Relaxed structures: InGa3Se3S

In InGa3Se3S, one In atom in 4 was replaced by Cd or Sn. All runs used one cell of 32 atoms, in which the atoms and the lattice relaxed.

Cd substituting for In in InGa3Se3S (P3m1), 1 in 4, relaxed in PBE+D3(BJ):
{"group": "P3m1", "cell": {"a": 7.577, "c": 15.721}, "sites": [["Cd", "1a", 0, 0, 0.4284], ["Ga", "1a", 0, 0, 0.5904], ["Ga", "1c", "2/3", "1/3", 0.0755], ["Ga", "1c", "2/3", "1/3", 0.9196], ["Ga", "3d", 0.1668, 0.3335, 0.9196], ["Ga", "3d", 0.1668, 0.3337, 0.0754], ["Ga", "3d", 0.5023, 0.0045, 0.5926], ["In", "3d", 0.5032, 0.0064, 0.425], ["S", "1b", "1/3", "2/3", 0.6533], ["S", "3d", 0.3354, 0.1677, 0.6579], ["Se", "1a", 0, 0, 0.1487], ["Se", "1a", 0, 0, 0.8461], ["Se", "1b", "1/3", "2/3", 0.3387], ["Se", "3d", 0, 0.5, 0.149], ["Se", "3d", 0.3319, 0.1659, 0.3343], ["Se", "3d", 0.5, 0, 0.8459]]}

Sn substituting for In in InGa3Se3S (P3m1), 1 in 4, relaxed in PBE+D3(BJ):
{"group": "P3m1", "cell": {"a": 7.592, "c": 15.964}, "sites": [["Ga", "1a", 0, 0, 0.602], ["Ga", "1c", "2/3", "1/3", 0.0721], ["Ga", "1c", "2/3", "1/3", 0.9188], ["Ga", "3d", 0.1665, 0.333, 0.0724], ["Ga", "3d", 0.1667, 0.3334, 0.9193], ["Ga", "3d", 0.502, 0.004, 0.5939], ["In", "3d", 0.5002, 0.0004, 0.4292], ["S", "1b", "1/3", "2/3", 0.6529], ["S", "3d", 0.3471, 0.1736, 0.6579], ["Se", "1a", 0, 0, 0.1458], ["Se", "1a", 0, 0, 0.8462], ["Se", "1b", "1/3", "2/3", 0.34], ["Se", "3d", 0.0005, 0.5003, 0.8464], ["Se", "3d", 0.3392, 0.1696, 0.335], ["Se", "3d", 0.5, 0.0001, 0.1454], ["Sn", "1a", 0, 0, 0.4236]]}
